Gd3CoSn (Pm-3m)

Gd3CoSn was derived from La3CoSn (Pm-3m) by replacing La by Gd.

The geometry is from PBEsol (our DFT code, 420 eV cutoff) under symmetry constraints. Values from optB86b-vdW+U (VASP; U = 6 eV on Sm f, U = 6 eV on Gd f) and the machine-learned potential PET-OMat-S follow a separate relaxation.

Computing times, on virtual CPUs of a shared AMD EPYC server
Method | k-points | One run
PBEsol (our DFT code) | 8×8×8 | 79 s on 1 CPU
optB86b-vdW+U (VASP) | 8×8×8 | not given
r2SCAN (our DFT code) | 8×8×8 | 1.7 min on 1 CPU
mBEEF (VASP) | 8×8×8 | not given
PET-OMat-S | n/a | under 1 s on 1 CPU
PBEsol+DMFT (w2dynamics) | 10×10×10 | not given
One run is the wall time to compute the 5-atom cell from scratch, at fixed geometry with those k-points, plus any analysis of its bands, orbitals and charges, which differs between methods. DMFT's k-points and times are for primitive cells, which can have fewer atoms, and one run covers its bands and all the iterations of its loop.

A machine-learned potential finds that this structure, once disturbed, distorts and gains at least 29 meV per atom. PBEsol: Without U the 4f levels lie too near the Fermi level. optB86b-vdW+U: An open 4f shell can settle in one of several states. Bulk Gd3CoSn was computed with parallel spins. At its relaxed geometry under PBEsol, the lower of two antiparallel starts ends within 15 meV per magnetic atom, so the true order is left open.

The crystal is cubic (Pm-3m). Its primitive cell in extended XYZ format, in Å:
5
Lattice="-3.5732 2.063 2.9175 0 -4.126 2.9175 3.5732 2.063 2.9175" pbc="T T T"
Co 0 0 4.376
Sn 0 0 0
Gd 1.787 -1.032 2.918
Gd 0 2.063 2.918
Gd -1.787 -1.032 2.918

At 0 K, PBEsol finds no imaginary vibration at the zone centre, though PET-OMat-S finds it unstable, with imaginary vibration in a supercell of 40 atoms (down to 39i cm⁻¹).

Property | Method and value
Formation energy (eV/atom) | PBEsol gives −0.383, PET-OMat-S gives −0.345
Spin moment per atom (μB) | PBEsol gives 4.31, optB86b-vdW+U gives 4.42
Volume per atom (Å³) | PBEsol gives 25.81, optB86b-vdW+U gives 26.82, PET-OMat-S gives 27.34
Bulk modulus (GPa) | PBEsol gives 56, PET-OMat-S gives 57

It has no band gap in PBEsol. The hybrid HSE06 in our DFT code has no result, as its electronic state failed the program's own checks. The hybrid HSE06 in the program VASP has no result, as it failed a test of convergence. Dynamical mean-field theory (PBEsol+DMFT in w2dynamics; U = 7.3 eV and J = 0.88 eV on Co d; no 4f states) describes the paramagnet at 600 K. Such results depend on U and J. The paramagnet is a Fermi liquid. It has a mass enhancement of 1.0 and no large unscreened d moment.